Relaxed structures: SnSi5C6

One point defect at a time was put into SnSi5C6: Si vacancy (site 4 of 5); Li interstitial. The perfect cell has 48 atoms. Its lattice was held, and the atoms relaxed.

A neutral Si vacancy (site 4 of 5) in SnSi5C6 (P3m1), 48-atom cell, spin-polarized, relaxed in PBEsol (VASP):
{"group": "P3m1", "cell": {"a": 6.319, "c": 15.578}, "sites": [["C", "1a", 0, 0, 0.0675], ["C", "1a", 0, 0, 0.7], ["C", "1b", "1/3", "2/3", 0.3848], ["C", "1b", "1/3", "2/3", 0.8577], ["C", "1c", "2/3", "1/3", 0.2151], ["C", "1c", "2/3", "1/3", 0.5382], ["C", "3d", 0.0001, 0.5, 0.6989], ["C", "3d", 0.1657, 0.3313, 0.5397], ["C", "3d", 0.1994, 0.3988, 0.222], ["C", "3d", 0.3332, 0.1666, 0.3763], ["C", "3d", 0.3342, 0.1671, 0.8576], ["C", "3d", 0.501, 0.0019, 0.0557], ["Si", "1a", 0, 0, 0.8208], ["Si", "1b", "1/3", "2/3", 0.5037], ["Si", "1c", "2/3", "1/3", 0.3368], ["Si", "1c", "2/3", "1/3", 0.66], ["Si", "3d", 0.166, 0.332, 0.6607], ["Si", "3d", 0.1696, 0.3391, 0.3404], ["Si", "3d", 0.3332, 0.1666, 0.4992], ["Si", "3d", 0.5006, 0.0012, 0.8205], ["Si", "3d", 0.5028, 0.0055, 0.1719], ["Sn", "1b", "1/3", "2/3", 0.9975], ["Sn", "3d", 0.3236, 0.1618, 0.9989]]}

A neutral Li interstitial in SnSi5C6 (P3m1), 48-atom cell, spin-polarized, relaxed in PBEsol (VASP):
{"group": "P3m1", "cell": {"a": 6.319, "c": 15.578}, "sites": [["C", "1a", 0, 0, 0.2176], ["C", "1a", 0, 0, 0.5392], ["C", "1b", "1/3", "2/3", 0.0642], ["C", "1b", "1/3", "2/3", 0.6995], ["C", "1c", "2/3", "1/3", 0.3788], ["C", "1c", "2/3", "1/3", 0.8587], ["C", "3d", 0.0004, 0.5002, 0.5388], ["C", "3d", 0.1665, 0.333, 0.3783], ["C", "3d", 0.1673, 0.3346, 0.8586], ["C", "3d", 0.334, 0.167, 0.6978], ["C", "3d", 0.3361, 0.168, 0.0606], ["C", "3d", 0.5003, 0.0006, 0.2188], ["Li", "1a", 0, 0, 0.8978], ["Si", "1a", 0, 0, 0.3394], ["Si", "1a", 0, 0, 0.66], ["Si", "1b", "1/3", "2/3", 0.1823], ["Si", "1b", "1/3", "2/3", 0.8199], ["Si", "1c", "2/3", "1/3", 0.5005], ["Si", "3d", 0.0014, 0.5007, 0.6595], ["Si", "3d", 0.1665, 0.333, 0.5001], ["Si", "3d", 0.3344, 0.1672, 0.1796], ["Si", "3d", 0.3441, 0.172, 0.8166], ["Si", "3d", 0.5002, 0.0004, 0.3402], ["Sn", "1c", "2/3", "1/3", 0.9987], ["Sn", "3d", 0.1694, 0.3388, 0.0035]]}
